Relaxed structures: In8N4P2SbAs

In In8N4P2SbAs, every In atom was replaced by Al or Ga. Each began in the structure of In8N4P2SbAs, and the atoms and the lattice relaxed within its symmetry.

In8N4P2SbAs (Cm), relaxed in HSE06 (doubtful: the result may have an error that comes from the set-up or the analysis):
{"group": "Cm", "cell": {"a": 26.416, "b": 3.849, "c": 6.739, "beta": 95.11}, "sites": [["As", "2a", 0.333, 0, 0.7777], ["In", "2a", 0.0187, 0.5, 0.5098], ["In", "2a", 0.0215, 0, 0.0043], ["In", "2a", 0.1229, 0, 0.3773], ["In", "2a", 0.1243, 0.5, 0.8725], ["In", "2a", 0.2242, 0.5, 0.241], ["In", "2a", 0.2288, 0, 0.7435], ["In", "2a", 0.3827, 0.5, 0.6404], ["In", "2a", 0.3872, 0, 0.1113], ["N", "2a", 0.1007, 0.5, 0.5352], ["N", "2a", 0.1032, 0, 0.0339], ["N", "2a", 0.2053, 0, 0.4045], ["N", "2a", 0.2068, 0.5, 0.8998], ["P", "2a", 0.4779, 0.5, 0.6632], ["P", "2a", 0.4813, 0, 0.1596], ["Sb", "2a", 0.3315, 0.5, 0.2759]]}

Al8N4P2SbAs (Cm), unstable to distortion according to a learned potential, relaxed in PBEsol (doubtful: the result may have an error that comes from the set-up or the analysis):
{"group": "Cm", "cell": {"a": 28.798, "b": 3.07, "c": 5.489, "beta": 96.89}, "sites": [["Al", "2a", 0.0403, 0.5, 0.4612], ["Al", "2a", 0.0433, 0, 0.0668], ["Al", "2a", 0.1285, 0.5, 0.8939], ["Al", "2a", 0.129, 0, 0.398], ["Al", "2a", 0.2165, 0, 0.7778], ["Al", "2a", 0.2174, 0.5, 0.2781], ["Al", "2a", 0.3904, 0, 0.8457], ["Al", "2a", 0.4173, 0.5, 0.4869], ["As", "2a", 0.3042, 0, 0.8439], ["N", "2a", 0.1077, 0.5, 0.5542], ["N", "2a", 0.1096, 0, 0.0529], ["N", "2a", 0.196, 0, 0.436], ["N", "2a", 0.1962, 0.5, 0.934], ["P", "2a", 0.4437, 0, 0.197], ["P", "2a", 0.498, 0.5, 0.6913], ["Sb", "2a", 0.3119, 0.5, 0.3323]]}

Al8N4P2SbAs (Cm), unstable to distortion according to a learned potential, relaxed in HSE06 (doubtful: the result may have an error that comes from the set-up or the analysis):
{"group": "Cm", "cell": {"a": 29.046, "b": 3.072, "c": 5.496, "beta": 97.04}, "sites": [["Al", "2a", 0.0418, 0.5, 0.4582], ["Al", "2a", 0.0446, 0, 0.0652], ["Al", "2a", 0.1289, 0.5, 0.8913], ["Al", "2a", 0.1293, 0, 0.3955], ["Al", "2a", 0.2157, 0, 0.7758], ["Al", "2a", 0.2166, 0.5, 0.2767], ["Al", "2a", 0.3879, 0, 0.8466], ["Al", "2a", 0.4206, 0.5, 0.5019], ["As", "2a", 0.303, 0, 0.8524], ["N", "2a", 0.1084, 0.5, 0.5515], ["N", "2a", 0.1101, 0, 0.0501], ["N", "2a", 0.1956, 0, 0.4343], ["N", "2a", 0.1958, 0.5, 0.9319], ["P", "2a", 0.0008, 0, 0.6886], ["P", "2a", 0.4404, 0, 0.1981], ["Sb", "2a", 0.3102, 0.5, 0.3317]]}

Ga8N4P2SbAs (Cm), relaxed in PBEsol (doubtful: the result may have an error that comes from the set-up or the analysis):
{"group": "Cm", "cell": {"a": 24.267, "b": 3.546, "c": 6.19, "beta": 94.95}, "sites": [["As", "2a", 0.167, 0.5, 0.2225], ["Ga", "2a", 0.1114, 0.5, 0.8908], ["Ga", "2a", 0.1159, 0, 0.3552], ["Ga", "2a", 0.2734, 0.5, 0.2577], ["Ga", "2a", 0.2775, 0, 0.7597], ["Ga", "2a", 0.3759, 0, 0.1274], ["Ga", "2a", 0.3773, 0.5, 0.6228], ["Ga", "2a", 0.4775, 0.5, 0.9952], ["Ga", "2a", 0.4805, 0, 0.4901], ["N", "2a", 0.2946, 0, 0.101], ["N", "2a", 0.2962, 0.5, 0.5968], ["N", "2a", 0.3973, 0.5, 0.9675], ["N", "2a", 0.3998, 0, 0.4649], ["P", "2a", 0.0171, 0.5, 0.8402], ["P", "2a", 0.0206, 0, 0.3362], ["Sb", "2a", 0.1681, 0, 0.7221]]}

Ga8N4P2SbAs (Cm), relaxed in HSE06 (doubtful: the result may have an error that comes from the set-up or the analysis):
{"group": "Cm", "cell": {"a": 24.193, "b": 3.556, "c": 6.246, "beta": 95.08}, "sites": [["As", "2a", 0.1663, 0.5, 0.2215], ["Ga", "2a", 0.1125, 0.5, 0.89], ["Ga", "2a", 0.1171, 0, 0.3574], ["Ga", "2a", 0.2723, 0.5, 0.2561], ["Ga", "2a", 0.2765, 0, 0.7588], ["Ga", "2a", 0.3757, 0, 0.1273], ["Ga", "2a", 0.3769, 0.5, 0.622], ["Ga", "2a", 0.4779, 0.5, 0.9957], ["Ga", "2a", 0.4809, 0, 0.4908], ["N", "2a", 0.2946, 0, 0.1012], ["N", "2a", 0.2961, 0.5, 0.5967], ["N", "2a", 0.3975, 0.5, 0.9683], ["N", "2a", 0.3999, 0, 0.4655], ["P", "2a", 0.0174, 0.5, 0.8401], ["P", "2a", 0.0208, 0, 0.3362], ["Sb", "2a", 0.1676, 0, 0.7224]]}
